Crystal record: CoCu4Ti7 (Cmm2)

CoCu4Ti7 was modelled from CoCu4Al7 (Cmm2; itself made from Al2Cu by substitution) by replacing Al by Ti.

Method
r2SCAN: meta-GGA DFT (VASP), gave the structure
PBEsol: plane-wave DFT (GPAW), relaxed for itself
MACE-MPA-0: machine-learned potential, relaxed for itself

Computing times, on virtual CPUs of a shared Intel Xeon server
Method | k-points | One run
r2SCAN (VASP) | 8×8×4 | not given
PBEsol (GPAW) | 8×8×4 | 4.4 min on 8 CPUs
MACE-MPA-0 | n/a | under 1 s on 1 CPU
One run is the wall time to compute the 12-atom cell from scratch, at fixed geometry with those k-points, plus any analysis of its bands, orbitals and charges, which differs between methods.

A machine-learned potential finds that this structure, once disturbed, distorts and gains at least 62 meV per atom. The properties listed below are for a state with no moment on Co. The density of states is a broadened average over interpolated bands, and can be 20% or more from the value at the Fermi level itself.

Structure
data_CoCu4Ti7
_symmetry_space_group_name_H-M 'Cmm2'
_symmetry_Int_Tables_number 35
_cell_length_a 4.761
_cell_length_b 8.402
_cell_length_c 8.863
_cell_angle_alpha 90
_cell_angle_beta 90
_cell_angle_gamma 90
loop_
_atom_site_label
_atom_site_fract_x
_atom_site_fract_y
_atom_site_fract_z
Ti1 0 0.338 0.2522
Ti2 0 0 0.4112
Ti3 0 0 0.1029
Ti4 0 0.1575 0.7442
Ti5 0 0.5 0.8739
Co1 0 0.5 0.618
Cu1 0.25 0.25 0.9945
Cu2 0.25 0.25 0.506

Properties
Formation energy (eV/atom): r2SCAN gives 0.030, PBEsol gives −0.005, MACE-MPA-0 gives 0.014
Volume per atom (Å³): r2SCAN gives 14.77, PBEsol gives 14.40, MACE-MPA-0 gives 15.08
Density of states within 0.4 eV of E_F (states/eV per atom): r2SCAN gives 1.19, PBEsol gives 1.27

It has no band gap in r2SCAN, and the states at the Fermi level are mainly Ti d.

Stability
At 0 K, MACE-MPA-0 finds almost no stiffness against one strain. In r2SCAN it is unstable against its elements.